Relaxed structures from a DFT study of Si on Y's site in YOF (R-3m)

They can include metastable forms and reference structures, such as a clean host or a free molecule. Learned potentials proposed many of the starting structures, and made any amorphous part.

A periodic cell (F22O22SiY21, charge +1), relaxed in r2SCAN:
66
Lattice="7.5924 -6.5752 0 -7.5924 -2.1917 6.2998 -1.8981 -7.6711 -6.2998" pbc="T T T"
F 0.014 -8.823 -5.629
Y 3.741 -13.133 -4.692
Y -1.895 -9.918 -4.661
Y 1.89 -9.857 -4.538
O -1.907 -7.636 -4.236
O 3.773 -11.085 -3.955
O 1.842 -7.622 -3.965
O 1.986 -14.166 -3.918
O -0.055 -10.917 -3.897
Si -1.895 -7.666 -2.533
O 1.963 -9.874 -2.324
O 5.682 -9.841 -2.336
O -1.895 -9.302 -2.304
O -3.314 -6.855 -2.254
O -0.469 -6.867 -2.273
O 0.041 -13.153 -2.218
Y 5.684 -7.661 -1.753
Y 3.88 -10.982 -1.709
Y -3.852 -10.924 -1.714
Y 0.081 -10.915 -1.677
Y -5.625 -7.722 -1.694
Y 1.888 -7.736 -1.702
Y -0.075 -4.411 -1.689
F -1.916 -11.807 -0.875
F 1.731 -5.584 -0.89
F 2.074 -12.104 -0.838
F -5.675 -12.008 -0.693
F -7.542 -8.791 -0.673
F 3.767 -8.834 -0.697
F -0.056 -2.215 -0.682
F -4.052 -8.959 -0.525
F 0.286 -8.939 -0.504
F -1.893 -5.182 -0.524
F -1.867 -14.109 0.591
F 0.022 -11.21 0.673
F 5.631 -7.696 0.656
F -5.743 -7.574 0.693
F 2.026 -7.55 0.747
F 0.133 -4.366 0.713
F 3.668 -4.38 0.656
F -3.791 -11.085 0.806
F -1.912 -7.643 0.83
F -3.852 -4.364 0.795
Y -7.533 -8.739 1.622
Y -3.754 -8.756 1.743
Y 3.784 -8.767 1.736
Y -0.034 -8.706 1.738
Y -1.893 -12.071 1.755
Y -5.713 -5.477 1.806
Y -1.921 -5.51 1.755
Y 1.909 -5.462 1.842
O -1.863 -9.885 2.276
O 1.839 -9.84 2.286
O -3.838 -6.582 2.333
O 0.023 -6.531 2.322
O -1.823 -3.265 2.345
O -7.595 -6.691 2.405
O -3.793 -8.799 4.036
O -5.74 -5.456 4.047
O -1.935 -5.478 4.039
O -3.837 -2.198 3.952
O -0.028 -8.72 4.052
Y -5.731 -3.275 4.546
Y -3.843 -6.577 4.558
Y -0.01 -6.525 4.559
F -1.932 -7.642 5.644

A periodic cell (F22O22SiY21, atomic moments summing to 0.6 μB), relaxed in r2SCAN:
66
Lattice="7.5924 -6.5752 0 -7.5924 -2.1917 6.2998 -1.8981 -7.6711 -6.2998" pbc="T T T"
F 0.01 -8.828 -5.628
Y -1.907 -9.903 -4.662
Y 3.662 -13.102 -4.622
Y 1.897 -9.894 -4.53
O -1.922 -7.607 -4.25
O 3.865 -10.99 -4.056
O 1.838 -7.63 -3.968
O -0.091 -10.902 -3.892
Si -1.886 -7.665 -2.551
O 1.987 -9.841 -2.322
O 5.677 -9.843 -2.34
O -1.932 -9.292 -2.33
O -0.461 -6.873 -2.281
O -3.295 -6.838 -2.26
O 0.015 -13.199 -2.192
Y 3.828 -11.046 -1.781
Y -5.598 -7.647 -1.752
Y 0.164 -10.982 -1.689
Y -3.842 -10.895 -1.711
Y 1.879 -7.731 -1.699
Y 5.671 -7.67 -1.744
Y -0.082 -4.401 -1.689
F -1.894 -11.792 -0.899
F 1.731 -5.572 -0.907
F 2.046 -12.068 -0.656
F -5.668 -12.016 -0.681
F -7.54 -8.809 -0.679
F 3.756 -8.838 -0.691
F -0.047 -2.223 -0.692
F -4.035 -8.903 -0.552
F 0.263 -8.969 -0.532
F -1.9 -5.186 -0.539
F -1.816 -14.088 0.57
F 5.65 -7.711 0.643
F 3.648 -4.386 0.642
F 0.017 -11.182 0.692
F -5.741 -7.598 0.698
F 1.959 -7.564 0.72
F 0.135 -4.373 0.711
F -3.789 -11.025 0.765
F -1.906 -7.638 0.818
F -3.824 -4.383 0.821
Y -7.533 -8.738 1.603
Y -1.872 -12.047 1.738
Y -3.768 -8.759 1.728
Y 3.783 -8.8 1.719
Y -0.033 -8.702 1.726
Y -1.914 -5.507 1.749
Y -5.707 -5.48 1.797
Y 1.937 -5.46 1.87
O -1.875 -9.864 2.278
O 1.831 -9.842 2.285
O -3.834 -6.59 2.333
O 3.84 -6.643 2.299
O 0.023 -6.53 2.329
O -1.814 -3.274 2.343
O -7.581 -6.69 2.408
O -3.797 -8.799 4.034
O -1.941 -5.471 4.038
O -5.729 -5.448 4.05
O -3.826 -2.206 3.957
O -0.036 -8.731 4.052
Y -5.716 -3.264 4.545
Y -3.84 -6.575 4.554
Y -0.032 -6.544 4.57
F -1.944 -7.63 5.673

A periodic cell (F22O22SiY21, charge -1), relaxed in r2SCAN:
66
Lattice="7.5924 -6.5752 0 -7.5924 -2.1917 6.2998 -1.8981 -7.6711 -6.2998" pbc="T T T"
F -0.017 -8.747 -5.636
Y 3.827 -13.144 -4.604
Y -1.851 -9.942 -4.559
Y 1.961 -9.849 -4.6
O 0.125 -10.96 -4.055
O 3.837 -10.971 -4.073
O 1.908 -7.644 -4.025
O -1.839 -7.695 -3.912
O -1.842 -10.154 -2.407
O 1.991 -9.851 -2.35
O -3.681 -6.533 -2.371
O 0.074 -13.161 -2.305
O 5.718 -9.84 -2.346
O -0.136 -6.608 -2.346
Si -1.74 -7.506 -2.154
Y -3.752 -10.951 -1.766
Y 0.064 -10.956 -1.758
Y 3.859 -10.968 -1.76
Y -5.569 -7.678 -1.759
Y 1.912 -7.694 -1.752
Y 5.725 -7.661 -1.767
Y -0.004 -4.367 -1.741
F 1.868 -5.503 -0.787
F -1.878 -12.145 -0.652
F 1.975 -12.068 -0.735
F -5.682 -12.046 -0.693
F -7.521 -8.763 -0.717
F 3.841 -8.741 -0.702
F 0.011 -2.212 -0.726
F -3.971 -8.889 -0.623
F 0.281 -8.899 -0.606
F -1.854 -5.216 -0.591
F 3.826 -4.427 0.621
F -1.842 -14.339 0.679
F -3.744 -10.987 0.693
F 0.021 -11.043 0.67
F 5.784 -7.651 0.68
F -5.702 -7.619 0.689
F 1.99 -7.599 0.683
F -3.848 -4.364 0.676
F 0.121 -4.37 0.709
F -1.869 -7.656 0.89
Y -1.866 -12.059 1.703
Y 3.819 -8.774 1.703
Y -7.525 -8.749 1.659
Y -3.733 -8.748 1.68
Y 0.005 -8.736 1.684
Y -5.681 -5.46 1.721
Y -1.877 -5.505 1.701
Y 1.963 -5.479 1.741
O -1.906 -3.304 2.223
O -1.854 -9.886 2.272
O 1.893 -9.844 2.261
O -7.568 -6.596 2.3
O -3.808 -6.554 2.281
O 3.874 -6.571 2.283
O 0.07 -6.548 2.288
O -3.784 -2.206 3.94
O -3.768 -8.77 3.981
O 0.025 -8.752 3.998
O -5.683 -5.459 3.992
O -1.88 -5.493 3.989
Y -3.782 -6.574 4.528
Y 0.046 -6.558 4.529
Y -5.67 -3.27 4.525
F -1.87 -7.666 5.585

A periodic cell (F22O22SiY21, charge -1), relaxed in r2SCAN:
66
Lattice="7.5924 -6.5752 0 -7.5924 -2.1917 6.2998 -1.8981 -7.6711 -6.2998" pbc="T T T"
F -0.048 -8.756 -5.617
Y -1.887 -9.895 -4.603
Y 1.919 -9.851 -4.583
Y 3.739 -13.128 -4.549
O 3.805 -10.937 -4.06
O 0.026 -10.948 -4.007
O 1.907 -7.667 -4.043
O -1.903 -7.665 -3.913
O -4.021 -6.45 -2.392
O 0.005 -13.14 -2.28
O 1.937 -9.859 -2.333
O 5.689 -9.85 -2.326
O -1.813 -9.736 -2.346
O -0.059 -6.729 -2.344
Si -1.732 -7.778 -2.141
Y 3.805 -10.986 -1.735
Y -3.789 -10.893 -1.74
Y 0.041 -10.934 -1.73
Y -5.677 -7.666 -1.74
Y 1.898 -7.697 -1.737
Y 5.676 -7.664 -1.748
Y -0.061 -4.438 -1.723
F -5.712 -12.025 -0.684
F -1.897 -12.008 -0.741
F -7.594 -8.779 -0.696
F 3.808 -8.75 -0.674
F 1.842 -5.505 -0.728
F -0.035 -2.21 -0.695
F 1.859 -12 -0.632
F -4.025 -8.876 -0.601
F 0.206 -8.904 -0.589
F -1.901 -5.231 -0.577
F -1.893 -14.272 0.672
F -3.766 -10.997 0.679
F -0.049 -11.02 0.736
F -5.755 -7.615 0.708
F 1.911 -7.635 0.698
F 5.733 -7.638 0.695
F -3.854 -4.36 0.732
F 0.064 -4.363 0.718
F 3.772 -4.392 0.669
F -1.906 -7.648 0.922
Y -1.905 -12.053 1.732
Y -7.563 -8.762 1.696
Y 3.776 -8.775 1.723
Y -3.776 -8.738 1.699
Y -0.042 -8.739 1.713
Y -1.921 -5.492 1.722
Y -5.735 -5.467 1.756
Y 1.898 -5.481 1.752
O -1.916 -9.879 2.301
O 1.854 -9.851 2.292
O -7.617 -6.626 2.334
O 3.768 -6.607 2.259
O -3.85 -6.543 2.313
O 0.015 -6.54 2.317
O -1.872 -3.264 2.291
O -3.809 -8.756 4.004
O -0.026 -8.749 4.017
O -5.742 -5.475 4.033
O -1.923 -5.451 4.016
O -3.822 -2.218 3.962
Y -5.721 -3.28 4.543
Y -3.823 -6.561 4.555
Y -0.016 -6.55 4.56
F -1.924 -7.648 5.6

A periodic cell (F44O44SiY43, charge +1), relaxed in r2SCAN:
132
Lattice="-1.8981 -1.0959 12.5995 -11.3886 2.1917 -6.2998 3.7962 -10.9587 -6.2998" pbc="T T T"
O -7.575 -8.771 -10.553
Si -7.575 -8.769 -8.864
O -7.576 -4.377 -8.671
O -6.157 -7.949 -8.615
Y -3.808 -8.84 -8.015
Y -5.75 -5.49 -8.02
F -3.959 -6.688 -7.171
F -1.923 -9.889 -7.015
F -9.422 -3.321 -7.008
F -7.574 -6.308 -6.877
F 0 -8.794 -5.663
F -1.968 -5.523 -5.691
F -9.432 1.069 -5.658
F -3.708 -8.704 -5.595
F -9.566 -5.459 -5.597
F -5.582 -5.464 -5.604
F -7.616 -2.16 -5.589
F -7.57 -8.768 -5.53
Y 1.871 -9.844 -4.719
Y -1.887 -9.867 -4.556
Y -5.702 -9.842 -4.609
Y -7.567 -6.611 -4.605
Y -3.771 -6.576 -4.554
Y 0.012 -6.595 -4.568
Y -9.468 -3.301 -4.551
Y -5.671 -3.306 -4.573
Y -7.572 -0.015 -4.588
O -5.651 -7.662 -4.013
O -1.843 -7.676 -3.997
O 1.901 -7.745 -4.005
O -7.58 -4.397 -4.033
O -3.758 -4.376 -3.994
O -9.554 -1.069 -3.97
O -5.665 -1.106 -4.033
O -7.547 -0.03 -2.362
O 2.398 -10.133 -2.32
O -5.675 -9.856 -2.304
O -1.869 -9.894 -2.293
O -7.56 -6.582 -2.295
O -3.747 -6.584 -2.304
O 0.057 -6.598 -2.281
O -9.449 -3.262 -2.283
O -5.679 -3.299 -2.307
O -1.857 -3.287 -2.309
O -3.769 0 -2.312
O -11.369 0.553 -2.315
Y -9.469 -7.659 -1.781
Y -5.653 -7.667 -1.766
Y -7.569 -4.393 -1.755
Y 0.019 -4.418 -1.767
Y -5.652 -1.114 -1.763
Y -1.87 -1.101 -1.799
Y -1.852 -7.692 -1.741
Y 1.989 -7.674 -1.722
Y -3.761 -4.384 -1.744
Y -9.43 -1.045 -1.716
F 0.188 -8.878 -0.861
F -7.576 -8.777 -0.708
F -3.76 -8.768 -0.685
F -9.487 -5.471 -0.72
F -5.642 -5.471 -0.68
F -1.873 -5.486 -0.691
F -7.551 -2.16 -0.681
F -3.784 -2.208 -0.719
F 0.026 -2.191 -0.707
F -9.23 0.956 -0.583
F -1.801 -7.704 0.643
F -9.468 -7.642 0.637
F 0.038 -4.396 0.642
F -1.914 -1.12 0.632
F -0.037 -10.892 0.702
F -5.678 -7.677 0.651
F -7.585 -4.433 0.684
F -3.731 -4.358 0.718
F -9.507 -1.191 0.684
F -5.615 -1.079 0.712
Y -7.529 -8.749 1.586
Y 0.024 -2.249 1.589
Y -3.786 -8.778 1.734
Y 0.016 -8.765 1.742
Y -9.465 -5.487 1.703
Y -5.671 -5.484 1.736
Y -1.873 -5.481 1.745
Y -11.375 -2.204 1.731
Y -7.586 -2.19 1.722
Y -3.78 -2.194 1.711
O -1.913 -9.857 2.285
O -5.742 -9.821 2.328
O 1.904 -9.847 2.283
O -7.558 -6.661 2.317
O -3.77 -6.593 2.264
O 0.004 -6.545 2.312
O -9.468 -3.309 2.283
O -5.687 -3.306 2.257
O -1.794 -3.263 2.331
O -11.362 -0.026 2.278
O -7.578 0 2.261
O -3.705 0.049 2.331
O -3.817 -2.217 3.938
O -3.803 -8.784 4.014
O -0.001 -8.756 3.991
O -5.7 -5.49 4.012
O -1.918 -5.467 4.014
O -11.385 -2.209 3.98
O -7.571 -2.194 3.993
Y -1.904 -9.858 4.533
Y -3.796 -6.59 4.546
Y -9.477 -3.284 4.541
Y -5.702 -3.306 4.545
Y -11.362 -0.004 4.516
Y -7.582 0.004 4.541
Y 0.011 -6.555 4.552
Y -1.929 -3.24 4.585
Y -3.754 -0.073 4.582
F 0.01 -4.207 5.425
F 0.024 -10.958 5.584
F -1.881 -7.671 5.615
F -7.638 -4.415 5.588
F -3.775 -4.35 5.591
F -9.469 -1.114 5.574
F -5.653 -1.106 5.602
F -2.118 -1.238 5.709
F 0.029 -6.541 6.954
F -1.845 -3.377 6.996
F -5.702 -3.317 6.95
F -7.619 0.003 6.988
Y -3.777 -4.388 8.012
Y -5.673 -1.099 8.011
Y -1.842 -1.076 7.985
O -3.774 -2.198 8.538
O -1.906 -5.535 8.567
O -1.873 -1.095 10.284

A periodic cell (F44O44SiY43, charge -1), relaxed in r2SCAN:
132
Lattice="-1.8981 -1.0959 12.5995 -11.3886 2.1917 -6.2998 3.7962 -10.9587 -6.2998" pbc="T T T"
O -7.614 -8.766 -10.152
O -5.536 -7.564 -8.661
O -7.592 -4.369 -8.603
Si -7.818 -8.647 -8.417
Y -3.833 -8.777 -8.012
Y -5.69 -5.498 -8.01
F -1.893 -9.876 -6.96
F -3.762 -6.559 -6.931
F -7.579 -6.347 -6.872
F -9.464 -3.316 -6.95
F 0.004 -8.777 -5.597
F -3.74 -8.727 -5.558
F -9.542 -5.479 -5.556
F -5.625 -5.466 -5.559
F -1.869 -5.478 -5.574
F -7.562 -2.21 -5.604
F -9.545 1.12 -5.558
F -7.59 -8.772 -5.353
Y -5.714 -9.853 -4.581
Y 1.866 -9.855 -4.612
Y -7.576 -6.608 -4.564
Y -7.572 -0.019 -4.554
Y -1.905 -9.866 -4.536
Y -3.769 -6.574 -4.533
Y 0.013 -6.582 -4.522
Y -9.473 -3.305 -4.524
Y -5.675 -3.305 -4.543
O -5.646 -7.655 -3.969
O -1.862 -7.679 -3.961
O 1.898 -7.718 -3.967
O -7.578 -4.391 -3.989
O -3.767 -4.378 -3.967
O -9.447 -1.119 -4.018
O -5.666 -1.113 -3.996
O -11.408 -0.21 -2.355
O 2.04 -9.957 -2.295
O -5.689 -9.866 -2.271
O -1.886 -9.885 -2.26
O -7.584 -6.584 -2.271
O -3.761 -6.577 -2.252
O -9.48 -3.297 -2.258
O -5.68 -3.294 -2.265
O -1.88 -3.294 -2.259
O -7.56 -0.016 -2.313
O -3.784 -0.007 -2.269
O 0.033 -6.59 -2.241
Y -9.48 -7.674 -1.723
Y -5.679 -7.676 -1.724
Y -1.871 -7.687 -1.703
Y 1.951 -7.673 -1.685
Y -7.584 -4.388 -1.72
Y -3.78 -4.389 -1.708
Y 0.017 -4.397 -1.698
Y -9.498 -1.066 -1.709
Y -5.693 -1.096 -1.724
Y -1.88 -1.105 -1.724
F -7.575 -8.767 -0.674
F -3.785 -8.773 -0.664
F 0.071 -8.82 -0.716
F -9.488 -5.507 -0.661
F -5.692 -5.492 -0.674
F -7.573 -2.177 -0.666
F -3.773 -2.19 -0.661
F 0.008 -2.211 -0.667
F -1.878 -5.487 -0.65
F -9.278 0.977 -0.581
F -0.037 -10.925 0.74
F -9.491 -7.732 0.722
F -5.688 -7.678 0.71
F -1.863 -7.697 0.693
F -7.597 -4.37 0.679
F -3.812 -4.399 0.689
F 0.015 -4.399 0.721
F -9.504 -1.149 0.734
F -5.675 -1.092 0.712
F -1.853 -1.08 0.72
Y -9.484 -5.482 1.749
Y -5.694 -5.48 1.746
Y -7.6 -2.19 1.745
Y -3.803 -2.202 1.743
Y -3.792 -8.784 1.758
Y 0.002 -8.772 1.775
Y -7.535 -8.749 1.77
Y -1.903 -5.494 1.765
Y 0.009 -2.266 1.778
Y -11.38 -2.208 1.769
O -5.661 -9.896 2.272
O -1.909 -9.867 2.325
O 1.873 -9.852 2.335
O -3.79 -6.59 2.301
O -0.007 -6.574 2.332
O -7.596 -6.537 2.268
O -9.478 -3.3 2.317
O -5.707 -3.297 2.294
O -1.942 -3.314 2.27
O -11.383 -0.046 2.34
O -7.587 -0.001 2.306
O -3.773 0.013 2.326
O -3.802 -8.774 4.03
O -0.011 -8.769 4.044
O -5.687 -5.485 4.017
O -1.908 -5.494 4.036
O -7.587 -2.19 4.031
O -3.821 -2.213 3.986
O -11.374 -2.215 4.054
Y -1.915 -9.864 4.58
Y -3.804 -6.589 4.587
Y -0.002 -6.57 4.594
Y -9.476 -3.297 4.588
Y -5.693 -3.304 4.576
Y -1.893 -3.294 4.591
Y -3.784 -0.056 4.607
Y -11.382 -0.006 4.59
Y -7.592 -0.001 4.576
F -0.005 -10.963 5.631
F -1.903 -7.682 5.648
F -7.58 -4.39 5.63
F -3.803 -4.391 5.64
F -9.497 -1.087 5.643
F -5.661 -1.116 5.627
F -0.001 -4.436 5.675
F -2.107 -1.231 5.726
F 0.003 -6.617 7.029
F -1.879 -3.355 7.042
F -5.679 -3.299 7.003
F -7.556 -0.021 6.984
Y -1.862 -1.094 8.036
Y -3.774 -4.388 8.062
Y -5.676 -1.106 8.057
O -1.887 -5.507 8.644
O -3.783 -2.2 8.614
O -1.888 -1.099 10.339

A periodic cell (F22O22SiY21, charge -1), relaxed in r2SCAN:
66
Lattice="7.5924 -6.5752 0 -7.5924 -2.1917 6.2998 -1.8981 -7.6711 -6.2998" pbc="T T T"
F -0.052 -8.746 -5.601
Y 3.763 -13.138 -4.579
Y -1.893 -9.923 -4.572
Y 1.921 -9.857 -4.569
O 3.803 -10.98 -4.022
O 0.038 -10.948 -4.008
O 1.913 -7.677 -4.034
O -1.893 -7.677 -3.901
O 0.022 -13.142 -2.275
O -5.719 -9.879 -2.334
O -1.898 -9.89 -2.349
O 1.942 -9.866 -2.322
O 5.683 -9.852 -2.322
O -3.775 -6.586 -2.341
O 0.013 -6.581 -2.347
Si -1.902 -7.672 -2.128
Y 5.683 -7.672 -1.751
Y 3.824 -10.99 -1.732
Y -3.795 -10.932 -1.744
Y 0.013 -10.923 -1.73
Y -5.652 -7.68 -1.732
Y 1.876 -7.681 -1.738
Y -0.035 -4.415 -1.729
F -1.9 -12.065 -0.697
F 1.921 -12.056 -0.698
F -5.72 -12.038 -0.679
F -7.573 -8.772 -0.7
F 3.816 -8.761 -0.676
F 1.884 -5.479 -0.695
F -0.026 -2.199 -0.694
F -4.011 -8.89 -0.592
F 0.214 -8.887 -0.592
F -1.893 -5.242 -0.577
F -1.886 -14.301 0.689
F -3.773 -11.021 0.698
F -0.021 -11.021 0.696
F -5.743 -7.622 0.716
F 1.939 -7.62 0.711
F 5.734 -7.645 0.707
F -3.868 -4.366 0.715
F 0.066 -4.364 0.725
F 3.799 -4.39 0.677
F -1.907 -7.656 0.916
Y -1.902 -12.061 1.729
Y -3.772 -8.752 1.708
Y 3.778 -8.774 1.725
Y -7.543 -8.744 1.727
Y -0.031 -8.74 1.703
Y -5.724 -5.462 1.748
Y -1.915 -5.501 1.719
Y 1.913 -5.475 1.76
O -1.899 -9.888 2.291
O 1.859 -9.848 2.289
O -7.613 -6.578 2.305
O -3.842 -6.554 2.307
O 3.807 -6.577 2.294
O 0.027 -6.546 2.309
O -1.914 -3.293 2.268
O -3.799 -8.763 4.004
O -0.021 -8.75 4.011
O -5.722 -5.466 4.019
O -1.914 -5.477 4.012
Y -5.718 -3.276 4.549
Y -3.818 -6.57 4.553
Y 0.003 -6.557 4.556
F -1.912 -7.663 5.61

A periodic cell (F22O22SiY21, charge +1), relaxed in HSE06:
66
Lattice="7.5924 -6.5752 0 -7.5924 -2.1917 6.2998 -1.8981 -7.6711 -6.2998" pbc="T T T"
F 0.013 -8.822 -5.622
Y 3.738 -13.134 -4.691
Y -1.893 -9.919 -4.657
Y 1.89 -9.857 -4.529
O -1.908 -7.635 -4.245
O 1.838 -7.622 -3.957
O 1.989 -14.164 -3.909
O 3.774 -11.091 -3.948
O -0.054 -10.916 -3.887
Si -1.896 -7.666 -2.556
O 1.967 -9.875 -2.327
O 5.683 -9.837 -2.34
O -1.896 -9.296 -2.323
O -3.309 -6.857 -2.275
O -0.475 -6.871 -2.293
O 0.04 -13.154 -2.222
Y 5.685 -7.657 -1.761
Y 3.887 -10.976 -1.71
Y -3.861 -10.923 -1.718
Y 0.091 -10.917 -1.678
Y -5.628 -7.731 -1.695
Y 1.894 -7.742 -1.704
Y -0.077 -4.405 -1.691
F -1.916 -11.799 -0.889
F 1.725 -5.588 -0.903
F 2.088 -12.112 -0.85
F -5.677 -12.011 -0.696
F -7.546 -8.793 -0.675
F 3.771 -8.832 -0.699
F -0.055 -2.211 -0.686
F -4.056 -8.963 -0.526
F 0.292 -8.943 -0.504
F -1.891 -5.176 -0.527
F -1.87 -14.106 0.593
F 0.023 -11.217 0.68
F 5.631 -7.694 0.663
F -5.749 -7.574 0.702
F 0.138 -4.362 0.721
F 3.663 -4.381 0.663
F -3.791 -11.089 0.818
F -1.911 -7.642 0.846
F 2.028 -7.545 0.759
F -3.854 -4.362 0.807
Y -7.532 -8.738 1.625
Y -3.756 -8.754 1.747
Y 3.781 -8.768 1.745
Y -0.034 -8.705 1.744
Y -1.892 -12.07 1.764
Y -5.713 -5.478 1.813
Y -1.921 -5.509 1.76
Y 1.909 -5.461 1.853
O -1.865 -9.883 2.282
O 1.837 -9.841 2.292
O -3.837 -6.581 2.339
O 0.023 -6.53 2.328
O -7.596 -6.695 2.412
O -1.82 -3.263 2.351
O -3.841 -2.2 3.948
O -3.792 -8.799 4.027
O -0.029 -8.72 4.044
O -5.738 -5.456 4.041
O -1.935 -5.477 4.031
Y -5.732 -3.276 4.536
Y -3.84 -6.578 4.55
Y -0.013 -6.527 4.55
F -1.934 -7.641 5.644

A periodic cell (F22O22SiY21, charge -1), relaxed in HSE06:
66
Lattice="7.5924 -6.5752 0 -7.5924 -2.1917 6.2998 -1.8981 -7.6711 -6.2998" pbc="T T T"
F -0.086 -8.718 -5.566
Y 3.76 -13.135 -4.62
Y -1.905 -9.937 -4.52
Y 1.92 -9.856 -4.548
O 1.932 -14.218 -3.96
O 3.802 -11.012 -3.981
O 0.057 -10.944 -4.009
O 1.921 -7.689 -4.032
O -1.934 -7.672 -3.845
O -1.926 -10.088 -2.365
O 0.148 -6.465 -2.362
O 0.013 -13.143 -2.272
O 1.947 -9.859 -2.312
O 5.67 -9.833 -2.317
O -3.661 -6.652 -2.31
Si -2.141 -7.544 -2.119
Y 5.684 -7.663 -1.759
Y -3.812 -10.961 -1.744
Y -0.001 -10.918 -1.731
Y 3.828 -10.935 -1.715
Y -5.699 -7.707 -1.711
Y 1.865 -7.66 -1.737
Y -0.021 -4.389 -1.73
F 1.965 -12.091 -0.749
F -5.752 -12.038 -0.666
F -7.577 -8.762 -0.708
F 3.819 -8.762 -0.669
F -0.03 -2.185 -0.687
F -1.92 -12.136 -0.642
F -4.028 -8.89 -0.594
F 0.221 -8.871 -0.592
F 1.919 -5.429 -0.649
F -1.904 -5.222 -0.58
F -1.889 -14.347 0.72
F -3.783 -11.036 0.708
F -0.011 -11.024 0.671
F -5.76 -7.62 0.73
F 1.959 -7.596 0.725
F 5.725 -7.635 0.716
F -3.898 -4.364 0.714
F 0.053 -4.359 0.749
F 3.826 -4.383 0.688
F -1.921 -7.648 0.93
Y -1.905 -12.058 1.741
Y -3.78 -8.75 1.723
Y 3.767 -8.769 1.746
Y -0.042 -8.729 1.702
Y -1.925 -5.498 1.727
Y -7.542 -8.734 1.786
Y -5.735 -5.455 1.757
Y 1.912 -5.458 1.773
O -1.899 -9.886 2.292
O 1.844 -9.835 2.296
O -7.631 -6.538 2.299
O -3.856 -6.55 2.312
O 0.027 -6.541 2.317
O -1.962 -3.298 2.261
O -3.798 -8.758 4.006
O -0.03 -8.743 4.008
O -1.927 -5.488 4.007
O -5.725 -5.45 4.008
O -3.844 -2.205 3.971
Y -3.835 -6.567 4.544
Y -0.003 -6.553 4.55
Y -5.736 -3.271 4.553
F -1.913 -7.658 5.615

A periodic cell (F22O22SiY21, net moment 1 μB), relaxed in HSE06:
66
Lattice="7.5924 -6.5752 0 -7.5924 -2.1917 6.2998 -1.8981 -7.6711 -6.2998" pbc="T T T"
F 0.009 -8.828 -5.621
Y -1.905 -9.905 -4.66
Y 3.656 -13.099 -4.619
Y 1.899 -9.893 -4.52
O -1.923 -7.606 -4.258
O 3.865 -10.994 -4.049
O 1.834 -7.628 -3.962
O -0.088 -10.903 -3.882
Si -1.891 -7.661 -2.576
O 1.992 -9.846 -2.326
O 5.681 -9.837 -2.343
O -1.935 -9.282 -2.35
O -0.469 -6.877 -2.301
O -3.294 -6.84 -2.28
O 0.019 -13.198 -2.197
Y 3.839 -11.039 -1.787
Y -5.603 -7.66 -1.754
Y 5.672 -7.669 -1.753
Y 0.172 -10.983 -1.69
Y -3.85 -10.896 -1.716
Y 1.883 -7.738 -1.705
Y -0.086 -4.393 -1.692
F -1.894 -11.781 -0.91
F 1.722 -5.579 -0.923
F 2.057 -12.071 -0.661
F -5.67 -12.02 -0.683
F -7.544 -8.816 -0.68
F 3.76 -8.835 -0.69
F -0.046 -2.219 -0.696
F -4.038 -8.908 -0.552
F 0.267 -8.972 -0.534
F -1.897 -5.181 -0.54
F -1.813 -14.083 0.569
F 5.652 -7.71 0.648
F 3.641 -4.388 0.647
F 0.016 -11.188 0.702
F -5.746 -7.598 0.707
F 1.958 -7.56 0.726
F 0.14 -4.369 0.718
F -3.79 -11.028 0.776
F -1.906 -7.637 0.836
F -3.825 -4.378 0.837
Y -7.534 -8.736 1.604
Y -1.875 -12.049 1.749
Y -3.768 -8.76 1.735
Y 3.782 -8.797 1.731
Y -0.034 -8.704 1.732
Y -5.707 -5.481 1.807
Y -1.914 -5.504 1.756
Y 1.934 -5.46 1.88
O -1.875 -9.864 2.284
O 1.83 -9.842 2.29
O -3.833 -6.59 2.338
O 3.839 -6.64 2.308
O 0.022 -6.531 2.335
O -1.808 -3.271 2.349
O -7.58 -6.695 2.415
O -3.797 -8.8 4.028
O -0.037 -8.729 4.043
O -1.939 -5.472 4.031
O -5.726 -5.449 4.044
O -3.827 -2.213 3.953
Y -3.837 -6.577 4.545
Y -5.718 -3.266 4.535
Y -0.031 -6.544 4.562
F -1.945 -7.628 5.671

A periodic cell (F22O22SiY21, charge +1), relaxed in DD-RSH-CAM:
66
Lattice="7.5924 -6.5752 0 -7.5924 -2.1917 6.2998 -1.8981 -7.6711 -6.2998" pbc="T T T"
F 0.013 -8.822 -5.621
Y 3.736 -13.135 -4.693
Y -1.89 -9.919 -4.661
Y 1.891 -9.858 -4.526
O -1.909 -7.632 -4.257
O 1.834 -7.623 -3.956
O 1.99 -14.162 -3.907
O 3.775 -11.096 -3.949
O -0.052 -10.916 -3.886
Si -1.897 -7.663 -2.587
O 1.97 -9.874 -2.326
O 5.683 -9.833 -2.339
O -1.897 -9.274 -2.348
O -3.293 -6.865 -2.298
O -0.494 -6.878 -2.315
O 0.039 -13.158 -2.222
Y 5.688 -7.655 -1.761
Y 3.893 -10.971 -1.711
Y -3.869 -10.926 -1.718
Y 0.1 -10.922 -1.678
Y -5.633 -7.738 -1.694
Y 1.9 -7.747 -1.703
Y -0.079 -4.398 -1.69
F 2.103 -12.12 -0.868
F -1.917 -11.785 -0.906
F 1.712 -5.596 -0.926
F -5.676 -12.011 -0.695
F -7.545 -8.797 -0.67
F 3.772 -8.833 -0.698
F -0.056 -2.209 -0.683
F -4.08 -8.977 -0.517
F 0.317 -8.959 -0.493
F -1.89 -5.148 -0.518
F -1.871 -14.1 0.586
F 0.027 -11.23 0.677
F 5.63 -7.693 0.663
F -5.757 -7.574 0.703
F 0.145 -4.353 0.722
F 3.663 -4.384 0.664
F -3.792 -11.095 0.828
F 2.033 -7.542 0.764
F -3.857 -4.358 0.815
F -1.911 -7.641 0.903
Y -7.532 -8.737 1.622
Y 3.781 -8.768 1.747
Y -1.891 -12.07 1.766
Y -3.757 -8.754 1.752
Y -0.033 -8.704 1.751
Y -5.714 -5.48 1.817
Y -1.923 -5.506 1.764
Y 1.908 -5.459 1.858
O -1.863 -9.887 2.286
O 1.835 -9.842 2.297
O -3.843 -6.58 2.343
O 0.026 -6.526 2.333
O -7.597 -6.697 2.413
O -1.817 -3.26 2.352
O -3.844 -2.203 3.948
O -3.788 -8.802 4.028
O -0.028 -8.719 4.046
O -5.738 -5.453 4.041
O -1.938 -5.478 4.031
Y -3.841 -6.579 4.548
Y -0.016 -6.527 4.549
Y -5.733 -3.277 4.537
F -1.937 -7.64 5.65
